Tetragonal Cd2VO4 from first principles

The starting structure is that of Zn2TiO4 (P4322), with Ti replaced by V, and Zn replaced by Cd.

VASP relaxed the atoms and the lattice in PBE+U, with PBE PAW potentials (O, V_pv, Cd), a 520 eV cutoff, Gaussian smearing of 0.05 eV, U = 3.25 eV on V d and 4×4×3 k-points along the computed cell's own vectors. r2SCAN was run once at that geometry, with no U, from the same starting spins. The spins are collinear and spin–orbit coupling is left out, so no moment has an orbital part. An atom's moment is the part within a sphere round it, so the atoms' moments needn't add up to the cell's. In a test, such moments on V to Ni lay typically 0.2 to 0.4 μB from measured ordered moments. In a test, a search of spin orders like the one below ended with antiparallel spins for three in four known antiferromagnets, and with parallel ones for seven in eight ferromagnets.

Computing times, on virtual CPUs of a shared server
Method | k-points | Work | Runs | Total CPU time
PBE+U (VASP) | 4×4×3 | 1 cell of 28 atoms, relaxed | 5 | 6.5 h
r2SCAN (VASP) | 4×4×3 | 1 cell of 28 atoms, fixed geometry | 1 | 2.4 h
A total includes any relaxation, mostly from another method's geometry, and further runs for band edges, spin states, other properties or references, whose cells and meshes can differ.

The PBE+U formation energy is against the pure elements, each relaxed by the same method but with no U on V. It includes the fitted corrections of Wang et al. (2021) that the Materials Project uses: −0.687 eV for each O and −1.700 eV for each V. In a test on known compounds, such values lay typically 0.05 eV per atom from measured enthalpies, and over 0.18 in one case of ten. It doesn't show whether the crystal is stable against other compounds.

The crystal is tetragonal (P4322). Its 28-atom cell in JSON:
{"lattice_angstrom": [[6.4914, 0.0, 0.0], [0.0, 6.4914, 0.0], [0.0, 0.0, 8.9127]], "species": ["O", "O", "O", "O", "O", "O", "O", "O", "O", "O", "O", "O", "O", "O", "O", "O", "V", "V", "V", "V", "Cd", "Cd", "Cd", "Cd", "Cd", "Cd", "Cd", "Cd"], "fractional": [[0.5145, 0.7118, 0.724], [0.5145, 0.2882, 0.776], [0.7131, 0.9462, 0.4901], [0.7131, 0.0538, 0.0099], [0.7118, 0.5145, 0.526], [0.7118, 0.4855, 0.974], [0.9462, 0.7131, 0.7599], [0.9462, 0.2869, 0.7401], [0.0538, 0.7131, 0.2401], [0.0538, 0.2869, 0.2599], [0.2882, 0.5145, 0.474], [0.2882, 0.4855, 0.026], [0.2869, 0.9462, 0.5099], [0.2869, 0.0538, 0.9901], [0.4855, 0.7118, 0.276], [0.4855, 0.2882, 0.224], [0.2622, 0.5, 0.25], [0.5, 0.7378, 0.5], [0.5, 0.2622, 0.0], [0.7378, 0.5, 0.75], [0.0, 0.2643, 0.0], [0.0, 0.7357, 0.5], [0.2476, 0.2476, 0.625], [0.2476, 0.7524, 0.875], [0.2643, 0.0, 0.25], [0.7357, 0.0, 0.75], [0.7524, 0.2476, 0.375], [0.7524, 0.7524, 0.125]]}

Spin moments in μB, in the same order of atoms:
PBE+U: −0.02 −0.02 −0.02 −0.02 −0.02 −0.02 −0.02 −0.02 −0.02 −0.02 −0.02 −0.02 −0.02 −0.02 −0.02 −0.02 1.02 1.02 1.02 1.02 0.00 0.00 0.01 0.01 0.00 0.00 0.01 0.01
r2SCAN: −0.02 −0.02 −0.02 −0.02 −0.02 −0.02 −0.02 −0.02 −0.02 −0.02 −0.02 −0.02 −0.02 −0.02 −0.02 −0.02 1.00 1.00 1.00 1.00 0.00 0.00 0.01 0.01 0.00 0.00 0.01 0.01

Net spin moment of the 28-atom cell: PBE+U gives 4.00 μB, r2SCAN gives 4.00 μB
Formation energy: PBE+U gives −1.850 eV/atom
Volume: PBE+U gives 13.41 Å³ per atom

In PBE+U the state given has parallel spins, and a gap at the computed k-points. Its spins started with sizes of 3 μB on V. The crystal was first relaxed from a start with parallel spins, and two other patterns of signs were then tried at that geometry. The first state is the one given. The nearest other had antiparallel spins that don't cancel, with a net moment of 2.00 μB for this cell, and lay 2 meV per atom of V above it. So small a difference leaves the true order open. The relaxation kept the symmetry of the atoms and their starting spins. Any distortions of under 0.02 Å were then averaged out.